Relaxed structures: InGa4As5

One point defect at a time was put into InGa4As5: In-on-Ga antisite (site 2 of 4); As vacancy (site 2 of 5). The perfect cell has 30 atoms. Its lattice was held, and the atoms relaxed.

A neutral In-on-Ga antisite (site 2 of 4) in InGa4As5 (Cm), 30-atom cell, relaxed in PBE (GPAW):
30
Lattice="7.1649 0 0 3.5824 6.205 0 -2.3883 0 16.9109" pbc="T T T"
As 2.403 0 0.712
As 5.963 2.055 0.72
As 2.38 4.15 0.72
In 2.396 0 3.355
In 5.968 2.062 3.367
In 2.386 4.143 3.367
As 4.773 0 4.404
As 1.197 2.065 4.386
As 4.78 4.14 4.386
Ga 4.771 0 6.88
Ga 1.196 2.064 6.867
Ga 4.779 4.141 6.867
As -0.009 0 7.666
As 3.586 2.079 7.666
As 7.168 4.126 7.666
Ga -0.016 0 10.154
Ga 3.59 2.084 10.155
Ga 7.172 4.121 10.155
As 2.389 0 10.867
As 5.97 2.067 10.991
As 2.388 4.138 10.991
In 2.388 0 13.492
Ga 5.971 2.068 13.49
Ga 2.389 4.137 13.49
As 4.886 0 14.348
As 1.139 2.164 14.348
As 4.722 4.041 14.348
Ga -2.368 0 16.83
Ga 1.184 2.089 16.83
Ga 4.766 4.116 16.83

A neutral As vacancy (site 2 of 5) in InGa4As5 (Cm), 30-atom cell, spin-polarized, relaxed in PBE (GPAW):
29
Lattice="7.1649 0 0 3.5824 6.205 0 -2.3883 0 16.9109" pbc="T T T"
As 2.271 0.005 0.69
As 5.887 2.082 0.689
As 2.304 4.133 0.689
In 2.38 0.005 3.38
In 5.949 2.061 3.373
In 2.367 4.154 3.373
As 1.181 2.074 4.406
As 4.763 4.141 4.406
As 4.776 0.005 4.457
Ga 1.217 2.019 6.905
Ga 4.799 4.196 6.905
Ga 4.917 0.005 6.977
As 3.625 2.065 7.669
As 7.207 4.15 7.669
As 0.124 0.005 7.924
Ga 3.711 2.297 10.125
Ga 7.293 3.919 10.125
Ga 0.563 0.005 10.568
As 6.015 1.984 11.035
As 2.433 4.231 11.035
Ga 2.132 0.005 13.217
Ga 5.813 2.092 13.521
Ga 2.231 4.123 13.521
As 4.551 0.005 14.189
As 1.045 2.047 14.281
As 4.628 4.168 14.281
Ga 4.636 0.005 16.731
Ga 1.109 2.046 16.796
Ga 4.691 4.169 16.796
